Relaxed structures: TlInTe2

In TlInTe2, every Tl atom was replaced by K or Rb. Each began in the structure of TlInTe2, and the atoms and the lattice relaxed within its symmetry.

KInTe2 (I4/mcm), relaxed in LDA (SIESTA):
{"group": "I4/mcm", "cell": {"a": 8.394, "c": 7.202}, "sites": [["In", "4b", 0, 0.5, 0.25], ["K", "4a", 0, 0, 0.25], ["Te", "8h", 0.1828, 0.3172, 0]]}

RbInTe2 (I4/mcm), relaxed in LDA (SIESTA):
{"group": "I4/mcm", "cell": {"a": 8.601, "c": 7.276}, "sites": [["In", "4b", 0, 0.5, 0.25], ["Rb", "4a", 0, 0, 0.25], ["Te", "8h", 0.1772, 0.3228, 0]]}

KInTe2 (I4/mcm), held on the lattice of TlInTe2, relaxed in LDA (SIESTA):
{"group": "I4/mcm", "cell": {"a": 8.335, "c": 7.098}, "sites": [["In", "4b", 0, 0.5, 0.25], ["K", "4a", 0, 0, 0.25], ["Te", "8h", 0.185, 0.315, 0]]}
